Monoclinic EuSr2I6 from first principles

The starting structure is that of BaSr2I6 (C2/c), with Ba replaced by Eu.

Method
VASP relaxed the atoms and the lattice in PBE+U, with PBE PAW potentials (Sr_sv, I, Eu), a 520 eV cutoff, Gaussian smearing of 0.05 eV, U = 6 eV on Eu f and 3×3×2 k-points along the computed cell's own vectors. The spins are collinear and spin–orbit coupling is left out, so no moment has an orbital part. An atom's moment is the part within a sphere round it, so the atoms' moments needn't add up to the cell's. In a test, a search of spin orders like the one below ended with antiparallel spins for three in four known antiferromagnets, and with parallel ones for seven in eight ferromagnets.

Computing times, on virtual CPUs of a shared Intel Xeon server
Method | k-points | Work | Runs | Total CPU time
PBE+U (VASP) | 3×3×2 | 1 cell of 18 atoms, relaxed | 3 | 3.5 h
A total includes any relaxation, mostly from another method's geometry, and further runs for band edges, spin states, other properties or references, whose cells and meshes can differ.

The PBE+U formation energy is against the pure elements, each relaxed by the same method. It includes the fitted corrections of Wang et al. (2021) that the Materials Project uses: −0.379 eV for each I. In a test on known compounds, such values lay typically 0.05 eV per atom from measured enthalpies, and over 0.18 in one case of ten. It doesn't show whether the crystal is stable against other compounds.

Structure
The crystal is monoclinic (C2/c). Its 18-atom cell in extended XYZ format, in Å:
18
Lattice="9.087 -4.1328 0.0347 9.087 4.1328 0.0347 -4.7852 0 10.935" pbc="T T T"
Sr 4.697 0.438 4.105
Sr 11.085 0.438 1.432
Sr 2.304 -0.438 9.572
Sr 8.692 -0.438 6.9
I 11.514 1.074 7.655
I 7.3 2.2 5.355
I 9.829 -1.306 3.952
I 13.906 -1.074 2.187
I 4.907 -2.2 10.822
I 5.952 -1.306 1.585
I 7.436 1.306 9.42
I 8.482 2.2 0.182
I -0.518 1.074 8.817
I 3.56 1.306 7.052
I 6.089 -2.2 5.65
I 1.875 -1.074 3.35
Eu 5.498 3.782 8.236
Eu 7.891 -3.782 2.769

Spin moments in μB, in the same order of atoms:
PBE+U: 0.00 0.00 0.00 0.00 −0.01 −0.01 −0.01 −0.01 −0.01 −0.01 −0.01 −0.01 −0.01 −0.01 −0.01 −0.01 6.75 6.75

Results
Net spin moment of the 18-atom cell: PBE+U gives 14.00 μB
Formation energy: PBE+U gives −1.922 eV/atom
Volume: PBE+U gives 45.71 Å³ per atom

In PBE+U the state given has parallel spins, and a gap at the computed k-points. Its spins started with sizes of 7 μB on Eu. The crystal was first relaxed from a start with parallel spins, and one other pattern of signs was then tried at that geometry. The first state is the one given. The other had antiparallel spins that cancel, and lay within 1 meV per atom of Eu of it, above or below. So small a difference leaves the true order open. The relaxation kept the symmetry of the atoms and their starting spins. Any distortions of under 0.02 Å were then averaged out.